Relaxed structures: ZnSe

In ZnSe, every Se atom was replaced by O or S. Each began in the structure of ZnSe, and the atoms and the lattice relaxed within its symmetry.

ZnS (F-43m), held on the lattice of ZnSe, relaxed in PBE (CP2K):
{"group": "F-43m", "cell": {"a": 5.754}, "sites": [["S", "4d", 0.25, 0.25, 0.75], ["Zn", "4a", 0, 0, 0]]}
